Relaxed structures: Sc4ZrCu

One point defect at a time was put into Sc4ZrCu: Sc vacancy (12-fold site); Sc-on-Zr antisite; O interstitial. The perfect cell has 24 atoms. Its lattice was held, and the atoms relaxed.

A neutral Sc vacancy (12-fold site) in Sc4ZrCu (P4/mmm), 24-atom cell, relaxed in r2SCAN:
{"group": "I4mm", "cell": {"a": 6.412, "c": 25.87}, "sites": [["Cu", "2a", 0, 0, 0.0004], ["Cu", "2a", 0, 0, 0.5015], ["Cu", "4b", 0, 0.5, 0.0015], ["Sc", "2a", 0, 0, 0.3362], ["Sc", "2a", 0, 0, 0.6608], ["Sc", "2a", 0, 0, 0.8367], ["Sc", "4b", 0, 0.5, 0.1611], ["Sc", "4b", 0, 0.5, 0.3357], ["Sc", "8c", 0.2469, 0.2469, 0.5629], ["Sc", "8c", 0.2489, 0.2489, 0.4379], ["Zr", "8c", 0.2424, 0.2424, 0.7506]]}

A neutral Sc vacancy (12-fold site) in Sc4ZrCu (P4/mmm), 24-atom cell, relaxed in PBEsol:
{"group": "I4mm", "cell": {"a": 6.335, "c": 25.253}, "sites": [["Cu", "2a", 0, 0, 0.5028], ["Cu", "2a", 0, 0, 0.9993], ["Cu", "4b", 0, 0.5, 0.0018], ["Sc", "2a", 0, 0, 0.336], ["Sc", "2a", 0, 0, 0.6612], ["Sc", "2a", 0, 0, 0.8364], ["Sc", "4b", 0, 0.5, 0.1618], ["Sc", "4b", 0, 0.5, 0.3353], ["Sc", "8c", 0.2478, 0.2478, 0.5646], ["Sc", "8c", 0.2484, 0.2484, 0.4364], ["Zr", "8c", 0.2442, 0.2442, 0.75]]}

A neutral Sc vacancy (12-fold site) in Sc4ZrCu (P4/mmm), 24-atom cell, relaxed in r2SCAN+rVV10:
{"group": "I4mm", "cell": {"a": 6.389, "c": 25.781}, "sites": [["Cu", "2a", 0, 0, 0.0004], ["Cu", "2a", 0, 0, 0.5016], ["Cu", "4b", 0, 0.5, 0.0015], ["Sc", "2a", 0, 0, 0.3363], ["Sc", "2a", 0, 0, 0.6607], ["Sc", "2a", 0, 0, 0.8367], ["Sc", "4b", 0, 0.5, 0.161], ["Sc", "4b", 0, 0.5, 0.3358], ["Sc", "8c", 0.2472, 0.2472, 0.5631], ["Sc", "8c", 0.2489, 0.2489, 0.4377], ["Zr", "8c", 0.2428, 0.2428, 0.7505]]}

A neutral Sc-on-Zr antisite in Sc4ZrCu (P4/mmm), 24-atom cell, relaxed in r2SCAN:
{"group": "I4/mmm", "cell": {"a": 6.412, "c": 25.87}, "sites": [["Cu", "8f", 0.25, 0.25, 0.25], ["Sc", "2a", 0, 0, 0], ["Sc", "4e", 0, 0, 0.187], ["Sc", "4e", 0, 0, 0.3122], ["Sc", "8g", 0, 0.5, 0.1873], ["Sc", "16m", 0.2485, 0.2485, 0.4119], ["Zr", "2b", 0, 0, 0.5], ["Zr", "4c", 0, 0.5, 0]]}

A neutral Sc-on-Zr antisite in Sc4ZrCu (P4/mmm), 24-atom cell, relaxed in PBEsol:
{"group": "I4/mmm", "cell": {"a": 6.335, "c": 25.253}, "sites": [["Cu", "8f", 0.25, 0.25, 0.25], ["Sc", "2a", 0, 0, 0], ["Sc", "4e", 0, 0, 0.1854], ["Sc", "4e", 0, 0, 0.3138], ["Sc", "8g", 0, 0.5, 0.1857], ["Sc", "16m", 0.2484, 0.2484, 0.4122], ["Zr", "2b", 0, 0, 0.5], ["Zr", "4c", 0, 0.5, 0]]}

A neutral Sc-on-Zr antisite in Sc4ZrCu (P4/mmm), 24-atom cell, relaxed in r2SCAN+rVV10:
{"group": "I4/mmm", "cell": {"a": 6.389, "c": 25.781}, "sites": [["Cu", "8f", 0.25, 0.25, 0.25], ["Sc", "2a", 0, 0, 0], ["Sc", "4e", 0, 0, 0.1869], ["Sc", "4e", 0, 0, 0.3124], ["Sc", "8g", 0, 0.5, 0.1872], ["Sc", "16m", 0.2485, 0.2485, 0.4118], ["Zr", "2b", 0, 0, 0.5], ["Zr", "4c", 0, 0.5, 0]]}

A neutral O interstitial in Sc4ZrCu (P4/mmm), 24-atom cell, relaxed in r2SCAN:
{"group": "I4mm", "cell": {"a": 6.412, "c": 25.87}, "sites": [["Cu", "8c", 0.2462, 0.2462, 0.2512], ["O", "2a", 0, 0, 0.4036], ["Sc", "2a", 0, 0, 0.189], ["Sc", "2a", 0, 0, 0.32], ["Sc", "2a", 0, 0, 0.6899], ["Sc", "2a", 0, 0, 0.8139], ["Sc", "4b", 0, 0.5, 0.1856], ["Sc", "4b", 0, 0.5, 0.3099], ["Sc", "8c", 0.2458, 0.2458, 0.4112], ["Sc", "8c", 0.2494, 0.2494, 0.0879], ["Zr", "2a", 0, 0, 0.4953], ["Zr", "2a", 0, 0, 0.9992], ["Zr", "4b", 0, 0.5, 0.0023]]}

A neutral O interstitial in Sc4ZrCu (P4/mmm), 24-atom cell, relaxed in PBEsol:
{"group": "I4mm", "cell": {"a": 6.335, "c": 25.253}, "sites": [["Cu", "8c", 0.2468, 0.2468, 0.2508], ["O", "2a", 0, 0, 0.4045], ["Sc", "2a", 0, 0, 0.1868], ["Sc", "2a", 0, 0, 0.3201], ["Sc", "2a", 0, 0, 0.6875], ["Sc", "2a", 0, 0, 0.8146], ["Sc", "4b", 0, 0.5, 0.1847], ["Sc", "4b", 0, 0.5, 0.3114], ["Sc", "8c", 0.2466, 0.2466, 0.4117], ["Sc", "8c", 0.2494, 0.2494, 0.0877], ["Zr", "2a", 0, 0, 0.4966], ["Zr", "2a", 0, 0, 0.9994], ["Zr", "4b", 0, 0.5, 0.0023]]}

A neutral O interstitial in Sc4ZrCu (P4/mmm), 24-atom cell, relaxed in r2SCAN+rVV10:
{"group": "I4mm", "cell": {"a": 6.389, "c": 25.781}, "sites": [["Cu", "8c", 0.2458, 0.2458, 0.2512], ["O", "2a", 0, 0, 0.4036], ["Sc", "2a", 0, 0, 0.1886], ["Sc", "2a", 0, 0, 0.3199], ["Sc", "2a", 0, 0, 0.6898], ["Sc", "2a", 0, 0, 0.814], ["Sc", "4b", 0, 0.5, 0.1856], ["Sc", "4b", 0, 0.5, 0.3101], ["Sc", "8c", 0.2462, 0.2462, 0.4111], ["Sc", "8c", 0.2496, 0.2496, 0.088], ["Zr", "2a", 0, 0, 0.4953], ["Zr", "2a", 0, 0, 0.999], ["Zr", "4b", 0, 0.5, 0.0023]]}
